Computed properties of TaMn6Al3As3 (P-6m2)

This crystal was derived from ZrMn6Al3As3 (P-6m2; itself made from ZrFe6Ge6 by substitution) by replacing Zr by Ta.

How was it computed?
We optimised the atoms and lattice with plane-wave PBEsol in VASP, keeping the symmetry. We then ran TPSS (VASP) on the result. For comparison we relaxed it with the machine-learned potential PET-OMat-S.

Computing times, on virtual CPUs of a shared server
Method | k-points | One run
PBEsol (VASP) | 7×7×4 | 89 s on 12 CPUs
TPSS (VASP) | 7×7×4 | 15 min on 8 CPUs
PET-OMat-S | n/a | under 1 s on 1 CPU
One run is the wall time to compute the 13-atom cell from scratch, at fixed geometry with those k-points, plus any analysis of its bands, orbitals and charges, which differs between methods.

The density of states is a broadened average over interpolated bands, and can be 20% or more from the value at the Fermi level itself. The formation energy's elemental references include antiferromagnetic fcc Mn. The spins were started parallel, and another order may lie lower. The k-mesh alone can make changes of about 3% in the density of states, so its trend here is hardly resolved.

Where are the atoms?
The crystal is hexagonal (P-6m2). Its primitive cell in fractional coordinates:
a, b, c = 4.959, 4.959, 8.24 Å; α, β, γ = 90°, 90°, 120°
Al 0.6667 0.3333 0
Al 0.3333 0.6667 0.5
Al 0.6667 0.3333 0.5
Mn 0.9996 0.4998 0.2438
Mn 0.5002 0.0004 0.2438
Mn 0.5002 0.4998 0.2438
Mn 0.5002 0.0004 0.7562
Mn 0.5002 0.4998 0.7562
Mn 0.9996 0.4998 0.7562
As 0.3333 0.6667 0
As 0 0 0.3219
As 0 0 0.6781
Ta 0 0 0

What is known of its stability?
At 0 K, PET-OMat-S finds no imaginary vibration in a supercell of 52 atoms.

What does the calculation predict?
Property | PBEsol | PET-OMat-S | TPSS
Formation energy (eV/atom) | −0.246 | −0.243 | n/a
Spin moment per atom (μB) | 0.88 | n/a | 0.90
Volume per atom (Å³) | 13.50 | 14.01 | n/a
Bulk modulus (GPa) | n/a | 127 | n/a
Density of states within 0.4 eV of E_F (states/eV per atom) | 0.68 | n/a | 0.58

It has no band gap in PBEsol, and the states at the Fermi level are mainly Mn d.